Relaxed structures: Cu3Al

Films of Cu3Al with (11-20) faces were cut to different thicknesses. Each has the bulk's composition, and bare surfaces. The in-plane lattice was held at the bulk's, and all atoms relaxed.

Cu3Al (P3m1), relaxed in r2SCAN:
{"group": "P3m1", "cell": {"a": 2.649, "c": 16.254}, "sites": [["Al", "1a", 0, 0, 0.9991], ["Al", "1c", "2/3", "1/3", 0.3763], ["Cu", "1a", 0, 0, 0.2507], ["Cu", "1a", 0, 0, 0.5018], ["Cu", "1a", 0, 0, 0.7485], ["Cu", "1b", "1/3", "2/3", 0.1258], ["Cu", "1b", "1/3", "2/3", 0.6257], ["Cu", "1c", "2/3", "1/3", 0.8722]]}

Cu3Al (P3m1), relaxed in PBEsol:
{"group": "P3m1", "cell": {"a": 2.643, "c": 16.197}, "sites": [["Al", "1a", 0, 0, 0.999], ["Al", "1c", "2/3", "1/3", 0.3764], ["Cu", "1a", 0, 0, 0.2506], ["Cu", "1a", 0, 0, 0.502], ["Cu", "1a", 0, 0, 0.7484], ["Cu", "1b", "1/3", "2/3", 0.1258], ["Cu", "1b", "1/3", "2/3", 0.6258], ["Cu", "1c", "2/3", "1/3", 0.872]]}

Cu3Al (P3m1), relaxed in r2SCAN+D4:
{"group": "P3m1", "cell": {"a": 2.635, "c": 16.195}, "sites": [["Al", "1a", 0, 0, 0.9991], ["Al", "1c", "2/3", "1/3", 0.3763], ["Cu", "1a", 0, 0, 0.2507], ["Cu", "1a", 0, 0, 0.5018], ["Cu", "1a", 0, 0, 0.7485], ["Cu", "1b", "1/3", "2/3", 0.1257], ["Cu", "1b", "1/3", "2/3", 0.6257], ["Cu", "1c", "2/3", "1/3", 0.8722]]}

The (11-20) surface of Cu3Al (P3m1), 4.0 Å film, relaxed in r2SCAN:
24
Lattice="16.2527 0 0 0 4.5879 0 0 0 15.6356" pbc="T T F"
Al 16.245 2.257 6.318
Al 10.165 3.84 6.311
Cu 6.114 0.814 6.648
Cu 14.213 0.833 6.609
Cu 4.06 2.239 6.642
Cu 8.147 2.345 6.606
Cu 12.182 2.375 6.611
Cu 2.008 3.694 6.605
Cu 12.164 0.031 7.818
Cu 2.001 1.435 7.818
Al 10.166 1.515 7.818
Cu 6.087 3.1 7.818
Cu 14.257 3.084 7.818
Cu 4.057 4.54 7.818
Cu 8.168 4.586 7.818
Al 16.242 4.558 7.818
Cu 6.114 0.814 8.988
Cu 14.213 0.833 9.026
Cu 4.06 2.239 8.994
Cu 8.147 2.345 9.029
Cu 12.182 2.375 9.024
Cu 2.008 3.694 9.031
Al 16.245 2.257 9.317
Al 10.165 3.84 9.324

The (11-20) surface of Cu3Al (P3m1), 4.0 Å film, relaxed in PBEsol:
24
Lattice="16.1966 0 0 0 4.5774 0 0 0 15.6356" pbc="T T F"
Al 16.187 2.254 6.302
Al 10.132 3.83 6.291
Cu 14.161 0.827 6.611
Cu 4.046 2.237 6.644
Cu 8.119 2.336 6.61
Cu 12.142 2.363 6.614
Cu 2.003 3.693 6.609
Cu 6.094 0.814 6.65
Cu 12.12 0.025 7.818
Cu 1.993 1.438 7.818
Al 10.132 1.509 7.818
Cu 6.068 3.095 7.818
Cu 14.207 3.078 7.818
Cu 4.043 4.533 7.818
Al 16.186 4.55 7.818
Cu 8.142 4.572 7.818
Cu 6.094 0.814 8.986
Cu 14.161 0.827 9.024
Cu 4.046 2.237 8.992
Cu 8.119 2.336 9.026
Cu 12.142 2.363 9.022
Cu 2.003 3.693 9.027
Al 16.187 2.254 9.333
Al 10.132 3.83 9.344

The (11-20) surface of Cu3Al (P3m1), 4.0 Å film, relaxed in r2SCAN+D4:
24
Lattice="16.1916 0 0 0 4.5653 0 0 0 15.6356" pbc="T T F"
Al 16.183 2.244 6.31
Al 10.128 3.84 6.3
Cu 6.094 0.798 6.644
Cu 14.158 0.813 6.604
Cu 4.045 2.226 6.638
Cu 8.116 2.337 6.601
Cu 12.137 2.361 6.605
Cu 2 3.688 6.6
Cu 12.113 0.026 7.818
Cu 1.991 1.439 7.818
Al 10.128 1.528 7.818
Cu 6.064 3.075 7.818
Cu 14.205 3.055 7.818
Cu 4.041 4.516 7.818
Al 16.181 4.533 7.818
Cu 8.143 4.565 7.818
Cu 6.094 0.798 8.992
Cu 14.158 0.813 9.031
Cu 4.045 2.226 8.998
Cu 8.116 2.337 9.035
Cu 12.137 2.361 9.03
Cu 2 3.688 9.036
Al 16.183 2.244 9.325
Al 10.128 3.84 9.336

The (11-20) surface of Cu3Al (P3m1), 5.3 Å film, relaxed in r2SCAN:
32
Lattice="16.2527 0 0 0 4.5879 0 0 0 16.9534" pbc="T T F"
Al 16.242 2.289 6.388
Al 10.163 3.729 6.415
Cu 14.211 0.903 6.71
Cu 4.075 2.279 6.733
Cu 8.114 2.322 6.734
Cu 12.198 2.335 6.713
Cu 2.039 3.662 6.716
Cu 6.086 0.881 6.751
Cu 12.173 0.005 7.737
Cu 2.008 1.424 7.705
Al 10.161 1.428 7.709
Cu 14.25 3.146 7.744
Al 0.009 4.581 7.707
Cu 8.154 4.585 7.706
Cu 6.094 3.157 7.79
Cu 4.042 4.567 7.787
Cu 6.094 0.863 9.164
Cu 14.25 0.852 9.21
Al 0.009 2.287 9.247
Cu 4.042 2.273 9.166
Cu 8.154 2.291 9.247
Cu 12.173 2.299 9.217
Cu 2.008 3.718 9.248
Al 10.161 3.722 9.244
Cu 8.114 0.028 10.219
Cu 12.198 0.041 10.24
Cu 2.039 1.368 10.237
Cu 6.086 3.175 10.202
Cu 14.211 3.196 10.243
Cu 4.075 4.573 10.22
Al 10.163 1.435 10.538
Al 16.242 4.583 10.565

The (11-20) surface of Cu3Al (P3m1), 5.3 Å film, relaxed in PBEsol:
32
Lattice="16.1966 0 0 0 4.5774 0 0 0 16.9534" pbc="T T F"
Al 16.19 2.285 6.371
Al 10.125 3.723 6.393
Cu 14.161 0.898 6.713
Cu 4.061 2.274 6.736
Cu 8.085 2.312 6.735
Cu 12.155 2.327 6.716
Cu 2.036 3.66 6.718
Cu 6.066 0.877 6.752
Cu 12.13 0.004 7.739
Cu 2.003 1.422 7.714
Al 10.125 1.425 7.71
Cu 14.2 3.14 7.746
Al 0.009 4.572 7.705
Cu 8.124 4.572 7.711
Cu 6.073 3.148 7.791
Cu 4.031 4.559 7.788
Cu 6.073 0.859 9.162
Cu 14.2 0.851 9.208
Al 0.009 2.283 9.248
Cu 4.031 2.27 9.165
Cu 8.124 2.283 9.242
Cu 12.13 2.292 9.215
Cu 2.003 3.711 9.24
Al 10.125 3.714 9.244
Cu 8.085 0.024 10.219
Cu 12.155 0.039 10.237
Cu 2.036 1.371 10.235
Cu 6.066 3.166 10.201
Cu 14.161 3.186 10.24
Cu 4.061 4.563 10.217
Al 10.125 1.434 10.56
Al 16.19 4.574 10.582

The (11-20) surface of Cu3Al (P3m1), 5.3 Å film, relaxed in r2SCAN+D4:
32
Lattice="16.1916 0 0 0 4.5653 0 0 0 16.9534" pbc="T T F"
Al 16.182 2.277 6.381
Al 10.124 3.725 6.408
Cu 6.063 0.862 6.742
Cu 14.157 0.885 6.7
Cu 4.062 2.268 6.725
Cu 8.082 2.31 6.723
Cu 12.152 2.324 6.705
Cu 2.034 3.656 6.705
Cu 12.126 0.006 7.742
Cu 2.001 1.428 7.712
Al 10.122 1.433 7.714
Al 0.01 4.557 7.711
Cu 8.124 4.563 7.714
Cu 6.071 3.129 7.796
Cu 14.196 3.119 7.75
Cu 4.028 4.545 7.791
Cu 6.071 0.847 9.157
Cu 14.196 0.836 9.203
Al 0.01 2.275 9.242
Cu 4.028 2.262 9.162
Cu 8.124 2.28 9.24
Cu 12.126 2.289 9.212
Cu 2.001 3.711 9.241
Al 10.122 3.716 9.239
Cu 8.082 0.028 10.23
Cu 12.152 0.042 10.249
Cu 2.034 1.374 10.248
Cu 6.063 3.145 10.212
Cu 4.062 4.55 10.228
Cu 14.157 3.167 10.253
Al 10.124 1.442 10.545
Al 16.182 4.56 10.572

The (11-20) surface of Cu3Al (P3m1), 6.6 Å film, relaxed in r2SCAN:
40
Lattice="16.2527 0 0 0 4.5879 0 0 0 18.2711" pbc="T T F"
Al 16.251 2.274 6.306
Al 10.144 3.796 6.318
Cu 14.196 0.906 6.673
Cu 4.083 2.239 6.749
Cu 8.102 2.367 6.68
Cu 12.188 2.393 6.667
Cu 2.054 3.64 6.683
Cu 6.105 0.852 6.761
Al 10.159 1.489 7.672
Al 16.25 4.567 7.652
Cu 8.16 0.013 7.789
Cu 12.166 0.037 7.781
Cu 2.012 1.415 7.788
Cu 14.243 3.125 7.798
Cu 4.06 4.54 7.846
Cu 6.093 3.12 7.867
Cu 6.115 0.764 9.136
Cu 14.211 0.769 9.136
Cu 4.036 2.241 9.136
Cu 8.156 2.301 9.136
Cu 12.199 2.323 9.136
Al 16.25 2.268 9.136
Cu 2.016 3.768 9.136
Al 10.173 3.781 9.136
Cu 6.093 3.12 10.404
Cu 4.06 4.54 10.425
Cu 8.16 0.013 10.482
Cu 12.166 0.037 10.491
Cu 2.012 1.415 10.483
Cu 14.243 3.125 10.473
Al 10.159 1.489 10.6
Al 16.25 4.567 10.619
Cu 6.105 0.852 11.51
Cu 4.083 2.239 11.522
Cu 14.196 0.906 11.598
Cu 8.102 2.367 11.591
Cu 12.188 2.393 11.605
Cu 2.054 3.64 11.589
Al 16.251 2.274 11.965
Al 10.144 3.796 11.953

The (11-20) surface of Cu3Al (P3m1), 6.6 Å film, relaxed in PBEsol:
40
Lattice="16.1966 0 0 0 4.5774 0 0 0 18.2711" pbc="T T F"
Al -0.001 2.272 6.287
Al 10.106 3.784 6.298
Cu 14.145 0.905 6.679
Cu 8.069 2.356 6.685
Cu 12.148 2.387 6.675
Cu 2.051 3.636 6.689
Cu 6.083 0.846 6.765
Cu 4.07 2.234 6.753
Al -0.001 4.56 7.644
Al 10.122 1.482 7.664
Cu 8.13 0.009 7.795
Cu 12.125 0.038 7.789
Cu 2.007 1.413 7.794
Cu 14.194 3.123 7.803
Cu 6.071 3.109 7.872
Cu 4.047 4.53 7.851
Cu 6.092 0.762 9.136
Cu 14.165 0.775 9.136
Cu 4.023 2.236 9.136
Al -0.001 2.266 9.136
Cu 8.129 2.292 9.136
Cu 12.155 2.317 9.136
Cu 2.01 3.76 9.136
Al 10.137 3.77 9.136
Cu 6.071 3.109 10.399
Cu 4.047 4.53 10.42
Cu 8.13 0.009 10.476
Cu 12.125 0.038 10.482
Cu 2.007 1.413 10.477
Cu 14.194 3.123 10.468
Al 10.122 1.482 10.608
Al -0.001 4.56 10.627
Cu 6.083 0.846 11.506
Cu 4.07 2.234 11.518
Cu 14.145 0.905 11.592
Cu 8.069 2.356 11.586
Cu 12.148 2.387 11.596
Cu 2.051 3.636 11.583
Al -0.001 2.272 11.984
Al 10.106 3.784 11.973

The (11-20) surface of Cu3Al (P3m1), 6.6 Å film, relaxed in r2SCAN+D4:
40
Lattice="16.1916 0 0 0 4.5653 0 0 0 18.2711" pbc="T T F"
Al -0.001 2.262 6.307
Al 10.105 3.788 6.319
Cu 14.142 0.889 6.67
Cu 4.07 2.228 6.747
Cu 8.068 2.355 6.678
Cu 12.143 2.38 6.664
Cu 2.049 3.633 6.679
Cu 6.081 0.836 6.758
Al 10.12 1.49 7.677
Al 16.19 4.544 7.658
Cu 8.129 0.013 7.794
Cu 12.12 0.037 7.785
Cu 2.005 1.416 7.792
Cu 14.19 3.101 7.801
Cu 6.069 3.097 7.871
Cu 4.045 4.518 7.851
Cu 6.092 0.759 9.136
Cu 14.158 0.761 9.136
Cu 4.02 2.23 9.136
Cu 8.126 2.291 9.136
Cu 12.152 2.312 9.136
Al 16.19 2.256 9.136
Cu 2.008 3.752 9.136
Al 10.134 3.769 9.136
Cu 6.069 3.097 10.4
Cu 4.045 4.518 10.421
Cu 8.129 0.013 10.477
Cu 12.12 0.037 10.486
Cu 2.005 1.416 10.479
Cu 14.19 3.101 10.47
Al 10.12 1.49 10.595
Al 16.19 4.544 10.614
Cu 6.081 0.836 11.513
Cu 4.07 2.228 11.524
Cu 14.142 0.889 11.601
Cu 8.068 2.355 11.594
Cu 12.143 2.38 11.607
Cu 2.049 3.633 11.592
Al -0.001 2.262 11.964
Al 10.105 3.788 11.952
